Relaxed structures: Ni3Ge

The amount of Mo in Ni3Ge was varied, by putting it in place of one Ge atom in cells of 36 and 16 atoms. In each cell the atoms and the lattice relaxed.

Ni3Ge (Pm-3m), relaxed in WC (GPAW):
{"group": "Pm-3m", "cell": {"a": 3.535}, "sites": [["Ge", "1a", 0, 0, 0], ["Ni", "3c", 0, 0.5, 0.5]]}

Ni3Ge (Pm-3m), relaxed in r2SCAN+rVV10 (VASP):
{"group": "Pm-3m", "cell": {"a": 3.528}, "sites": [["Ge", "1a", 0, 0, 0], ["Ni", "3c", 0, 0.5, 0.5]]}

Mo substituting for Ge in Ni3Ge (Pm-3m), 11.1% Mo, relaxed in r2SCAN (our DFT code):
{"group": "R-3", "cell": {"a": 8.673, "c": 18.386}, "sites": [["Ge", "6c", 0, 0, 0.3335], ["Ge", "18f", 0.0007, 0.6655, 0.7772], ["Mo", "3a", 0, 0, 0], ["Ni", "9e", 0, 0.5, 0], ["Ni", "18f", 0.0007, 0.8339, 0.889], ["Ni", "18f", 0.0008, 0.8341, 0.2224], ["Ni", "18f", 0.0011, 0.5006, 0.6668], ["Ni", "18f", 0.0016, 0.1672, 0.4447]]}

Mo substituting for Ge in Ni3Ge (Pm-3m), 11.1% Mo, relaxed in PBEsol (our DFT code):
{"group": "R-3", "cell": {"a": 8.653, "c": 18.346}, "sites": [["Ge", "6c", 0, 0, 0.3335], ["Ge", "18f", 0.0002, 0.6657, 0.7773], ["Mo", "3a", 0, 0, 0], ["Ni", "9e", 0, 0.5, 0], ["Ni", "18f", 0.0006, 0.8339, 0.2224], ["Ni", "18f", 0.0006, 0.8341, 0.8891], ["Ni", "18f", 0.0012, 0.167, 0.4446], ["Ni", "18f", 0.0014, 0.5008, 0.6668]]}

Mo substituting for Ge in Ni3Ge (Pm-3m), 11.1% Mo, relaxed in HSE06 (our DFT code):
{"group": "R-3", "cell": {"a": 8.661, "c": 18.358}, "sites": [["Ge", "6c", 0, 0, 0.3335], ["Ge", "18f", 0.0005, 0.6653, 0.7771], ["Mo", "3a", 0, 0, 0], ["Ni", "9e", 0, 0.5, 0], ["Ni", "18f", 0.0005, 0.8341, 0.8891], ["Ni", "18f", 0.0006, 0.834, 0.2224], ["Ni", "18f", 0.0013, 0.167, 0.4446], ["Ni", "18f", 0.0015, 0.5009, 0.6668]]}

Mo substituting for Ge in Ni3Ge (Pm-3m), 25% Mo, relaxed in r2SCAN (our DFT code):
{"group": "Im-3m", "cell": {"a": 7.099}, "sites": [["Ge", "6b", 0, 0, 0.5], ["Mo", "2a", 0, 0, 0], ["Ni", "24h", 0, 0.2493, 0.2493]]}

Mo substituting for Ge in Ni3Ge (Pm-3m), 25% Mo, relaxed in PBEsol (our DFT code):
{"group": "Im-3m", "cell": {"a": 7.082}, "sites": [["Ge", "6b", 0, 0, 0.5], ["Mo", "2a", 0, 0, 0], ["Ni", "24h", 0, 0.2491, 0.2491]]}

Mo substituting for Ge in Ni3Ge (Pm-3m), 25% Mo, relaxed in WC (GPAW):
{"group": "Im-3m", "cell": {"a": 7.101}, "sites": [["Ge", "6b", 0, 0, 0.5], ["Mo", "2a", 0, 0, 0], ["Ni", "24h", 0, 0.2491, 0.2491]]}

Mo substituting for Ge in Ni3Ge (Pm-3m), 25% Mo, relaxed in r2SCAN+rVV10 (VASP):
{"group": "Im-3m", "cell": {"a": 7.089}, "sites": [["Ge", "6b", 0, 0, 0.5], ["Mo", "2a", 0, 0, 0], ["Ni", "24h", 0, 0.2494, 0.2494]]}

Mo substituting for Ge in Ni3Ge (Pm-3m), 25% Mo, relaxed in HSE06 (our DFT code):
{"group": "Im-3m", "cell": {"a": 7.086}, "sites": [["Ge", "6b", 0, 0, 0.5], ["Mo", "2a", 0, 0, 0], ["Ni", "24h", 0, 0.2491, 0.2491]]}
